Crystal record: Na2AlGaP2H2 (Cm)

This crystal was modelled from NaAlPH (P63mc) by replacing 50% of the Al by Ga in an ordered pattern.

How was it computed?
r2SCAN: meta-GGA DFT (VASP), gave the structure
HSE06: hybrid DFT (VASP), at the r2SCAN geometry
PBEsol: plane-wave DFT (VASP), relaxed for itself

Computing times, on virtual CPUs of a shared AMD EPYC server
Method | k-points | One run
r2SCAN (VASP) | 6×6×6 | not given
PBEsol (VASP) | 6×6×6 | not given
r2SCAN+D3(BJ) (GPAW) | 6×6×6 | 17 min on 8 CPUs
mTASK (VASP) | 6×6×6 | not given
HSE06 (VASP) | 4×4×4 | not given
One run is the wall time to compute the 16-atom cell from scratch, at fixed geometry with those k-points, plus any analysis of its bands, orbitals and charges, which differs between methods.

The formation energy's elemental references include orthorhombic P.

Where are the atoms?
The crystal is monoclinic (Cm). Its primitive cell in extended XYZ format, in Å:
16
Lattice="-1.9228 3.3303 0 -5.7636 -3.3276 -0.0006 1.9212 3.3295 10.7049" pbc="T T T"
H -1.925 3.329 0.886
H -3.84 0.003 0.878
H -1.918 3.333 6.237
H -3.843 0.001 6.232
Na -5.751 -1.1 0.025
Na -0.016 2.211 10.703
Na -5.762 1.114 5.377
Na -1.937 1.102 5.36
Ga -1.923 3.33 2.523
Ga -1.919 3.332 7.875
Al -3.844 0.001 2.539
Al -3.839 0.004 7.892
P -5.764 -1.108 3.326
P -3.848 2.219 3.319
P 0.006 4.444 8.673
P -1.92 1.112 8.676

What is known of its stability?
At 0 K, the machine-learned potential PET-MAD-S 1.6+D3(BJ) finds no imaginary vibration in a supercell of 64 atoms.

What does the calculation predict?
Property | r2SCAN | HSE06 | PBEsol
Band gap (eV) | 2.42 | 2.90 | 1.94
Formation energy (eV/atom) | −0.531 | n/a | −0.408
Volume per atom (Å³) | 17.12 | n/a | 17.07
Harmonic-mean electron mass (m_e) | 0.412 | n/a | n/a
Harmonic-mean hole mass (m_e) | 0.73 | n/a | 0.66

In r2SCAN the gap is indirect; the valence edge is mainly P p and H s.